Relaxed structures: Ag3Cu2Al2

Films of Ag3Cu2Al2 with (11-20) faces were cut to different thicknesses. Each has the bulk's composition, and bare surfaces. The in-plane lattice was held at the bulk's, and all atoms relaxed.

Ag3Cu2Al2 (R3m), relaxed in PBEsol:
{"group": "R3m", "cell": {"a": 2.819, "c": 45.395}, "sites": [["Ag", "3a", 0, 0, 0.145], ["Ag", "3a", 0, 0, 0.2852], ["Ag", "3a", 0, 0, 0.713], ["Al", "3a", 0, 0, 0.4289], ["Al", "3a", 0, 0, 0.5691], ["Cu", "3a", 0, 0, 0.8597], ["Cu", "3a", 0, 0, 0.9991]]}

The (11-20) surface of Ag3Cu2Al2 (R3m), 4.2 Å film, relaxed in r2SCAN:
21
Lattice="15.384 0.0126 0 -0.5245 4.8729 0 0 0 15.8198" pbc="T T F"
Al 10.921 0.334 6.444
Ag 2.125 0.966 6.462
Ag 8.538 1.618 6.461
Ag 12.809 3.932 6.453
Al 4.051 4.571 6.462
Cu -0.231 2.438 6.748
Cu 6.117 3.232 6.716
Cu 0.03 0.01 7.91
Cu 6.392 0.809 7.91
Ag 12.994 1.465 7.91
Al 4.218 2.085 7.91
Al 10.674 2.784 7.91
Ag 1.924 3.442 7.91
Ag 8.319 4.063 7.91
Cu -0.231 2.438 9.072
Cu 6.117 3.232 9.104
Al 10.921 0.334 9.376
Ag 2.125 0.966 9.358
Ag 8.538 1.618 9.358
Ag 12.809 3.932 9.367
Al 4.051 4.571 9.358

The (11-20) surface of Ag3Cu2Al2 (R3m), 4.2 Å film, relaxed in PBEsol:
21
Lattice="15.2196 0.0012 0 -0.5225 4.8544 0 0 0 15.8198" pbc="T T F"
Al 10.804 0.336 6.428
Ag 2.101 0.965 6.485
Ag 8.451 1.644 6.482
Ag 12.655 3.89 6.478
Al 3.996 4.538 6.45
Cu -0.234 2.427 6.747
Cu 6.067 3.197 6.715
Cu 0.025 0.002 7.91
Cu 6.336 0.771 7.91
Ag 12.85 1.433 7.91
Al 4.172 2.064 7.91
Al 10.554 2.773 7.91
Ag 1.9 3.431 7.91
Ag 8.234 4.085 7.91
Cu -0.234 2.427 9.073
Cu 6.067 3.197 9.105
Ag 2.101 0.965 9.335
Ag 8.451 1.644 9.338
Ag 12.655 3.89 9.342
Al 10.804 0.336 9.392
Al 3.996 4.538 9.37

The (11-20) surface of Ag3Cu2Al2 (R3m), 5.6 Å film, relaxed in r2SCAN:
28
Lattice="15.384 0.0126 0 -0.5245 4.8729 0 0 0 17.2297" pbc="T T F"
Ag 2.081 0.94 6.505
Ag 8.511 1.669 6.511
Ag 12.843 3.941 6.508
Al 10.928 0.363 6.622
Al 4.036 4.514 6.633
Cu -0.227 2.427 6.911
Cu 6.14 3.249 6.895
Al 4.231 2.045 7.731
Al 10.673 2.805 7.675
Ag 13.002 1.474 7.839
Ag 1.921 3.413 7.826
Ag 8.323 4.128 7.849
Cu 6.403 0.789 7.858
Cu -0.495 4.867 7.89
Cu -0.233 2.43 9.34
Ag 2.183 0.977 9.404
Ag 8.586 1.691 9.381
Cu 6.141 3.226 9.371
Ag 12.74 3.91 9.39
Al 3.969 4.481 9.499
Al 10.935 0.368 9.555
Cu 6.402 0.813 10.335
Cu -0.489 4.864 10.319
Al 4.298 2.077 10.597
Al 10.666 2.799 10.608
Ag 13.105 1.505 10.722
Ag 1.819 3.376 10.725
Ag 8.249 4.105 10.718

The (11-20) surface of Ag3Cu2Al2 (R3m), 5.6 Å film, relaxed in PBEsol:
28
Lattice="15.2196 0.0012 0 -0.5225 4.8544 0 0 0 17.2297" pbc="T T F"
Ag 2.059 0.944 6.525
Ag 8.426 1.678 6.529
Ag 12.696 3.903 6.526
Al 10.813 0.357 6.58
Al 3.982 4.49 6.6
Cu -0.23 2.416 6.904
Cu 6.081 3.217 6.897
Al 4.178 2.029 7.748
Al 10.557 2.79 7.689
Ag 12.855 1.443 7.847
Ag 1.896 3.409 7.832
Cu 6.343 0.764 7.856
Ag 8.241 4.129 7.855
Cu -0.497 4.847 7.898
Cu -0.236 2.419 9.331
Ag 2.158 0.982 9.398
Ag 8.502 1.702 9.375
Cu 6.082 3.191 9.374
Ag 12.593 3.87 9.383
Al 10.819 0.363 9.541
Al 3.917 4.456 9.481
Cu 6.343 0.79 10.333
Cu -0.492 4.843 10.326
Al 4.243 2.063 10.629
Al 10.551 2.784 10.65
Ag 12.958 1.475 10.704
Ag 1.797 3.371 10.704
Ag 8.165 4.105 10.701

The (11-20) surface of Ag3Cu2Al2 (R3m), 7.0 Å film, relaxed in r2SCAN:
35
Lattice="15.384 0.0126 0 -0.5245 4.8729 0 0 0 18.6396" pbc="T T F"
Al 10.947 0.33 6.456
Ag 2.092 0.971 6.465
Ag 8.504 1.65 6.457
Ag 12.859 3.91 6.458
Al 4.033 4.574 6.501
Cu -0.222 2.417 6.913
Cu 6.112 3.272 6.862
Ag 13.008 1.428 7.831
Al 4.228 2.084 7.846
Al 10.67 2.771 7.778
Ag 1.917 3.457 7.835
Ag 8.336 4.12 7.815
Cu 6.389 0.789 7.919
Cu -0.497 4.86 7.999
Al 10.915 0.338 9.32
Ag 2.131 1.007 9.32
Ag 8.518 1.676 9.32
Cu -0.246 2.449 9.32
Cu 6.185 3.187 9.32
Ag 12.755 3.869 9.32
Al 4.047 4.541 9.32
Cu -0.497 4.86 10.64
Cu 6.389 0.789 10.72
Ag 13.008 1.428 10.809
Al 4.228 2.084 10.794
Ag 1.917 3.457 10.805
Ag 8.336 4.12 10.825
Al 10.67 2.771 10.862
Cu -0.222 2.417 11.726
Cu 6.112 3.272 11.778
Al 4.033 4.574 12.139
Al 10.947 0.33 12.184
Ag 2.092 0.971 12.175
Ag 8.504 1.65 12.183
Ag 12.859 3.91 12.182

The (11-20) surface of Ag3Cu2Al2 (R3m), 7.0 Å film, relaxed in PBEsol:
35
Lattice="15.2196 0.0012 0 -0.5225 4.8544 0 0 0 18.6396" pbc="T T F"
Al 10.828 0.328 6.422
Ag 2.066 0.969 6.496
Ag 8.412 1.654 6.484
Ag 12.711 3.877 6.487
Al 3.985 4.545 6.479
Cu -0.226 2.407 6.916
Cu 6.062 3.242 6.863
Ag 12.857 1.405 7.845
Al 4.177 2.065 7.832
Al 10.554 2.76 7.754
Ag 8.254 4.119 7.832
Cu 6.33 0.767 7.932
Ag 1.894 3.445 7.852
Cu -0.5 4.84 8.007
Al 10.8 0.337 9.32
Ag 2.111 1.006 9.32
Ag 8.444 1.685 9.32
Cu -0.249 2.433 9.32
Cu 6.119 3.167 9.32
Ag 12.606 3.835 9.32
Al 3.991 4.515 9.32
Cu -0.5 4.84 10.633
Cu 6.33 0.767 10.708
Ag 12.857 1.405 10.794
Al 4.177 2.065 10.808
Ag 1.894 3.445 10.788
Ag 8.254 4.119 10.807
Al 10.554 2.76 10.886
Cu -0.226 2.407 11.724
Cu 6.062 3.242 11.776
Ag 2.066 0.969 12.144
Al 10.828 0.328 12.218
Ag 8.412 1.654 12.155
Ag 12.711 3.877 12.153
Al 3.985 4.545 12.161
